Computed properties of Hf4MoSe8Te2 (P3m1)

This crystal was derived from Hf4ZrSe8Te2 (P3m1; itself made from HfSe2 by substitution) by replacing Zr by Mo.

Method
Structure relaxed by r2SCAN+rVV10 in the program VASP. Also run on that structure: the hybrid HSE06 (VASP). Relaxed separately: rev-vdW-DF2 (Quantum ESPRESSO).

Computing times, on virtual CPUs of a shared Intel Xeon server
Method | k-points | One run
r2SCAN+rVV10 (VASP) | 11×11×1 | not given
rev-vdW-DF2 (Quantum ESPRESSO) | 11×11×1 | 9.6 min on 8 CPUs
MN15-L (VASP) | 11×11×1 | not given
SCAN (VASP) | 11×11×1 | not given
HSE06 (VASP) | 10×10×1 | not given
One run is the wall time to compute the 15-atom cell from scratch, at fixed geometry with those k-points, plus any analysis of its bands, orbitals and charges, which differs between methods. HSE06 (VASP) takes its exact exchange from every second k-point along each axis.

A machine-learned potential finds that this structure, once disturbed, distorts and gains at least 28 meV per atom. HSE06 tends to make a metal's bands too wide and its moments too large, so a GGA is often nearer to measurement. The density of states is a broadened average over interpolated bands, and can be 20% or more from the value at the Fermi level itself.

Structure
The crystal is trigonal (P3m1). Its primitive cell in fractional coordinates:
a, b, c = 3.723, 3.723, 31.506 Å; α, β, γ = 90°, 90°, 120°
Se 0.6667 0.3333 0.1484
Se 0.3333 0.6667 0.0507
Se 0.6667 0.3333 0.354
Se 0.6667 0.3333 0.542
Se 0.3333 0.6667 0.4478
Se 0.6667 0.3333 0.7534
Se 0.6667 0.3333 0.9511
Se 0.3333 0.6667 0.853
Mo 0 0 0.4009
Te 0.3333 0.6667 0.2569
Te 0.3333 0.6667 0.6504
Hf 0 0 0.0009
Hf 0 0 0.1968
Hf 0 0 0.5903
Hf 0 0 0.8033

Properties
Method | Formation energy (eV/atom) | Volume per atom (Å³) | Density of states within 0.4 eV of E_F (states/eV per atom)
r2SCAN+rVV10 | −1.172 | 25.21 | 0.32
HSE06 | n/a | n/a | 0.20
rev-vdW-DF2 | −1.015 | 24.73 | 0.36

It has no band gap in r2SCAN+rVV10, and the states at the Fermi level are mainly Mo d and Hf d. It has none in HSE06 either.